Relaxed structures: W

A uniaxial stress strained pure W along [110]. Positive strain is tensile. The atoms and the rest of the lattice relaxed, so that the only stress is the imposed one.

W (Im-3m), +0.75% uniaxial strain along [110], relaxed in r2SCAN (our DFT code):
{"group": "Fmmm", "cell": {"a": 3.161, "b": 4.47, "c": 4.514}, "sites": [["W", "4a", 0, 0, 0]]}

W (Im-3m), +0.75% uniaxial strain along [110], relaxed in PBEsol (our DFT code):
{"group": "Fmmm", "cell": {"a": 3.147, "b": 4.451, "c": 4.494}, "sites": [["W", "4a", 0, 0, 0]]}

W (Im-3m), +0.75% uniaxial strain along [110], relaxed in OFR2 (VASP):
{"group": "Fmmm", "cell": {"a": 3.152, "b": 4.458, "c": 4.501}, "sites": [["W", "4a", 0, 0, 0]]}

W (Im-3m), +1.5% uniaxial strain along [110], relaxed in r2SCAN (our DFT code):
{"group": "Fmmm", "cell": {"a": 3.155, "b": 4.46, "c": 4.548}, "sites": [["W", "4a", 0, 0, 0]]}

W (Im-3m), +1.5% uniaxial strain along [110], relaxed in PBEsol (our DFT code):
{"group": "Fmmm", "cell": {"a": 3.141, "b": 4.441, "c": 4.528}, "sites": [["W", "4a", 0, 0, 0]]}

W (Im-3m), +1.5% uniaxial strain along [110], relaxed in OFR2 (VASP):
{"group": "Fmmm", "cell": {"a": 3.145, "b": 4.448, "c": 4.535}, "sites": [["W", "4a", 0, 0, 0]]}

W (Im-3m), +2.25% uniaxial strain along [110], relaxed in r2SCAN (our DFT code):
{"group": "Fmmm", "cell": {"a": 3.149, "b": 4.45, "c": 4.582}, "sites": [["W", "4a", 0, 0, 0]]}

W (Im-3m), +2.25% uniaxial strain along [110], relaxed in PBEsol (our DFT code):
{"group": "Fmmm", "cell": {"a": 3.135, "b": 4.431, "c": 4.561}, "sites": [["W", "4a", 0, 0, 0]]}

W (Im-3m), +2.25% uniaxial strain along [110], relaxed in WC (Quantum ESPRESSO):
{"group": "Fmmm", "cell": {"a": 3.143, "b": 4.441, "c": 4.573}, "sites": [["W", "4a", 0, 0, 0]]}

W (Im-3m), +2.25% uniaxial strain along [110], relaxed in OFR2 (VASP):
{"group": "Fmmm", "cell": {"a": 3.139, "b": 4.438, "c": 4.568}, "sites": [["W", "4a", 0, 0, 0]]}

W (Im-3m), +2.25% uniaxial strain along [110], other dimensions held, relaxed in r2SCAN (our DFT code):
{"group": "Fmmm", "cell": {"a": 3.168, "b": 4.481, "c": 4.582}, "sites": [["W", "4a", 0, 0, 0]]}

W (Im-3m), +2.25% uniaxial strain along [110], other dimensions held, relaxed in PBEsol (our DFT code):
{"group": "Fmmm", "cell": {"a": 3.154, "b": 4.461, "c": 4.561}, "sites": [["W", "4a", 0, 0, 0]]}

W (Im-3m), +2.25% uniaxial strain along [110], other dimensions held, relaxed in OFR2 (VASP):
{"group": "Fmmm", "cell": {"a": 3.159, "b": 4.468, "c": 4.568}, "sites": [["W", "4a", 0, 0, 0]]}
